Relaxed structures: HfNbTi2O8

Biaxial strain was applied to HfNbTi2O8 in the (100) plane. Positive strain is tensile. Indices refer to the conventional cell of the ordered crystal (Cm). The atoms and the rest of the lattice relaxed, so that the only stress is the imposed one.

HfNbTi2O8 (Cm), -1.6% biaxial strain in the (100) plane, relaxed in PBEsol:
{"group": "Cm", "cell": {"a": 12.617, "b": 3.84, "c": 6.568, "beta": 106.24}, "sites": [["Hf", "2a", 0.1011, 0, 0.7154], ["Nb", "2a", 0.3969, 0.5, 0.2801], ["O", "2a", 0.0558, 0, 0.3619], ["O", "2a", 0.1376, 0, 0.0264], ["O", "2a", 0.1422, 0.5, 0.6988], ["O", "2a", 0.2403, 0.5, 0.3518], ["O", "2a", 0.2641, 0, 0.6533], ["O", "2a", 0.3607, 0.5, 0.9853], ["O", "2a", 0.3644, 0, 0.3037], ["O", "2a", 0.4364, 0.5, 0.6279], ["Ti", "2a", 0.1997, 0, 0.3006], ["Ti", "2a", 0.3008, 0.5, 0.6949]]}

HfNbTi2O8 (Cm), -0.8% biaxial strain in the (100) plane, relaxed in PBEsol:
{"group": "Cm", "cell": {"a": 12.517, "b": 3.871, "c": 6.621, "beta": 106.69}, "sites": [["Hf", "2a", 0.3975, 0.5, 0.2844], ["Nb", "2a", 0.1052, 0, 0.7209], ["O", "2a", 0.0638, 0, 0.3733], ["O", "2a", 0.1344, 0.5, 0.6955], ["O", "2a", 0.14, 0, 0.0141], ["O", "2a", 0.2345, 0.5, 0.3462], ["O", "2a", 0.261, 0, 0.6476], ["O", "2a", 0.3583, 0, 0.3013], ["O", "2a", 0.3619, 0.5, 0.9744], ["O", "2a", 0.4442, 0.5, 0.6372], ["Ti", "2a", 0.1989, 0, 0.3044], ["Ti", "2a", 0.3004, 0.5, 0.7007]]}

HfNbTi2O8 (Cm), +0.8% biaxial strain in the (100) plane, relaxed in PBEsol:
{"group": "Cm", "cell": {"a": 12.336, "b": 3.933, "c": 6.728, "beta": 107.51}, "sites": [["Hf", "2a", 0.3946, 0.5, 0.2834], ["Nb", "2a", 0.1087, 0, 0.7226], ["O", "2a", 0.0641, 0, 0.3761], ["O", "2a", 0.1326, 0.5, 0.696], ["O", "2a", 0.1412, 0, 0.0124], ["O", "2a", 0.2317, 0.5, 0.3439], ["O", "2a", 0.2634, 0, 0.6479], ["O", "2a", 0.3592, 0, 0.3019], ["O", "2a", 0.3614, 0.5, 0.9757], ["O", "2a", 0.444, 0.5, 0.6347], ["Ti", "2a", 0.1983, 0, 0.3023], ["Ti", "2a", 0.3008, 0.5, 0.7031]]}

HfNbTi2O8 (Cm), +1.6% biaxial strain in the (100) plane, relaxed in PBEsol:
{"group": "Cm", "cell": {"a": 12.257, "b": 3.965, "c": 6.782, "beta": 107.9}, "sites": [["Hf", "2a", 0.3933, 0.5, 0.2829], ["Nb", "2a", 0.1101, 0, 0.7231], ["O", "2a", 0.0642, 0, 0.3775], ["O", "2a", 0.1322, 0.5, 0.697], ["O", "2a", 0.1416, 0, 0.0114], ["O", "2a", 0.2304, 0.5, 0.3421], ["O", "2a", 0.2645, 0, 0.6486], ["O", "2a", 0.3596, 0, 0.3022], ["O", "2a", 0.3614, 0.5, 0.9764], ["O", "2a", 0.4438, 0.5, 0.6334], ["Ti", "2a", 0.1979, 0, 0.3008], ["Ti", "2a", 0.301, 0.5, 0.7046]]}

HfNbTi2O8 (Cm), +1.6% biaxial strain in the (100) plane, other dimensions held, relaxed in PBEsol:
{"group": "Cm", "cell": {"a": 12.44, "b": 3.965, "c": 6.782, "beta": 107.37}, "sites": [["Hf", "2a", 0.3945, 0.5, 0.2847], ["Nb", "2a", 0.1087, 0, 0.7223], ["O", "2a", 0.0639, 0, 0.3748], ["O", "2a", 0.1339, 0.5, 0.6973], ["O", "2a", 0.1419, 0, 0.0111], ["O", "2a", 0.2328, 0.5, 0.3439], ["O", "2a", 0.2622, 0, 0.6479], ["O", "2a", 0.3584, 0, 0.3007], ["O", "2a", 0.3602, 0.5, 0.9764], ["O", "2a", 0.4446, 0.5, 0.6349], ["Ti", "2a", 0.1979, 0, 0.3005], ["Ti", "2a", 0.301, 0.5, 0.7055]]}
